Crystal record: Sc4GeO8 (C2/m)

This crystal was derived from In4GeO8 (C2/m; itself made from Ga4GeO8 by substitution) by replacing In by Sc.

Structure relaxed by PBE in the program VASP. Relaxed separately: the machine-learned potential MACE-MPA-0.

Computing times, on virtual CPUs of a shared server
Method | k-points | One run
PBE (VASP) | 8×8×8 | 4.3 min on 6 CPUs
MACE-MPA-0 | n/a | under 1 s on 1 CPU
One run is the wall time to compute the 13-atom cell from scratch, at fixed geometry with those k-points, plus any analysis of its bands, orbitals and charges, which differs between methods.

The crystal is monoclinic (C2/m). Its primitive cell in fractional coordinates:
a, b, c = 3.124, 6.331, 8.527 Å; α, β, γ = 83.51°, 100.56°, 104.29°
O 0.8818 0.4827 0.281
O 0.1182 0.5173 0.719
O 0.406 0.7951 0.0169
O 0.594 0.2049 0.9831
O 0.6486 0.8152 0.4821
O 0.8928 0.0138 0.7717
O 0.1072 0.9862 0.2283
O 0.3514 0.1848 0.5179
Ge 0 0 0
Sc 0.4704 0.6836 0.2572
Sc 0.5296 0.3164 0.7428
Sc 0.7618 0.1621 0.3615
Sc 0.2382 0.8379 0.6385

Sc has 6 O at 1.99 to 2.43 Å; Ge has 6 O at 1.91 to 2.00 Å.

Property | Method and value
Band gap (eV) | PBE gives 3.21
Formation energy (eV/atom) | PBE gives −3.023, MACE-MPA-0 gives −3.172
Volume per atom (Å³) | PBE gives 12.33, MACE-MPA-0 gives 12.32
Bulk modulus (GPa) | MACE-MPA-0 gives 116
Harmonic-mean electron mass (m_e) | PBE gives 0.756

In PBE the gap is indirect; the valence edge is mainly O p; the conduction edge is mainly Ge s and Sc d.

At 0 K, MACE-MPA-0 finds no imaginary vibration in a supercell of 26 atoms.